Relaxed structures: Sr2NCl

In strained Sr2NCl, one N atom in 7 was replaced by C or O. All runs used one cell of 28 atoms, in which the atoms and the lattice normal to the strained plane relaxed.

C substituting for N in Sr2NCl (R-3m), under +1% of biaxial strain in the (0001) plane, 1 in 7, spin-polarized, relaxed in PBEsol (Quantum ESPRESSO):
{"group": "R-3", "cell": {"a": 10.296, "c": 20.828}, "sites": [["C", "3a", 0, 0, 0], ["Cl", "3b", 0, 0, 0.5], ["Cl", "18f", 0.0499, 0.8127, 0.1659], ["N", "18f", 0.0444, 0.8096, 0.6666], ["Sr", "6c", 0, 0, 0.2696], ["Sr", "18f", 0.0464, 0.809, 0.3974], ["Sr", "18f", 0.0499, 0.8035, 0.936]]}

O substituting for N in Sr2NCl (R-3m), under +1% of biaxial strain in the (0001) plane, 1 in 7, relaxed in PBEsol (Quantum ESPRESSO):
{"group": "R-3", "cell": {"a": 10.296, "c": 20.547}, "sites": [["Cl", "3b", 0, 0, 0.5], ["Cl", "18f", 0.046, 0.8099, 0.1664], ["N", "18f", 0.0512, 0.8087, 0.6666], ["O", "3a", 0, 0, 0], ["Sr", "6c", 0, 0, 0.2694], ["Sr", "18f", 0.048, 0.8094, 0.3984], ["Sr", "18f", 0.048, 0.8066, 0.9352]]}
